Computed properties of Mn2PdAu3 (Cmmm)

The starting structure is a calculated one from the Alexandria database (agm005799907).

Structure relaxed by PBEsol in the program VASP. Relaxed separately: the machine-learned potential PET-OMat-S.

Computing times, on virtual CPUs of a shared Intel Xeon server
Method | k-points | One run
PBEsol (VASP) | 8×8×4 | not given
r2SCAN (VASP) | 8×8×4 | not given
MGGAC (VASP) | 8×8×4 | not given
PET-OMat-S | n/a | under 1 s on 1 CPU
PBEsol+DMFT (w2dynamics) | 10×10×10 | 13 min on 8 CPUs
One run is the wall time to compute the 12-atom cell from scratch, at fixed geometry with those k-points, plus any analysis of its bands, orbitals and charges, which differs between methods. DMFT's k-points and times are for primitive cells, which can have fewer atoms, and one run covers its bands and all the iterations of its loop.

The formation energy's elemental references include antiferromagnetic fcc Mn. The density of states is a broadened average over interpolated bands, and can be 20% or more from the value at the Fermi level itself. Bulk Mn2PdAu3 was computed with one antiparallel order, which can lower its symmetry. At its relaxed geometry under PBEsol, the parallel order ends about 90 meV per magnetic atom higher, and no other order was tried.

The crystal is orthorhombic (Cmmm). Its 12-atom cell in JSON:
{"lattice_angstrom": [[-3.9544, 0.0, 0.0], [-1.9772, 6.0125, 0.0], [0.0, 0.0, -7.8401]], "species": ["Mn", "Mn", "Mn", "Mn", "Pd", "Pd", "Au", "Au", "Au", "Au", "Au", "Au"], "fractional": [[0.6657, 0.6685, 0.0], [0.3343, 0.3315, 0.0], [0.6657, 0.6685, 0.5], [0.3343, 0.3315, 0.5], [0.0, 0.0, 0.0], [0.0, 0.0, 0.5], [0.5, 0.0, 0.75], [0.8318, 0.3364, 0.75], [0.1682, 0.6636, 0.75], [0.5, 0.0, 0.25], [0.8318, 0.3364, 0.25], [0.1682, 0.6636, 0.25]]}

At 0 K, PET-OMat-S finds no imaginary vibration in a supercell of 48 atoms.

Property | Method and value
Formation energy (eV/atom) | PBEsol gives −0.084, PET-OMat-S gives −0.147
Volume per atom (Å³) | PBEsol gives 15.53, PET-OMat-S gives 16.48
Bulk modulus (GPa) | PET-OMat-S gives 126
Density of states within 0.4 eV of E_F (states/eV per atom) | PBEsol gives 0.52

It has no band gap in PBEsol, and the states at the Fermi level are mainly Mn d and Au d. MGGAC in the program VASP disagrees on the density of states within 0.4 eV of E_F, giving 0.38 states/eV per atom. Dynamical mean-field theory (PBEsol+DMFT in w2dynamics; U = 6 eV and J = 0.76 eV on Mn d; U = 5.1 eV and J = 0.7 eV on Pd d) describes the paramagnet at 600 K. Such results depend on U and J. The paramagnet is a metal whose carriers scatter strongly off the large moments of Mn, so no mass enhancement is given. It has unscreened d moments of up to 3.9 μB.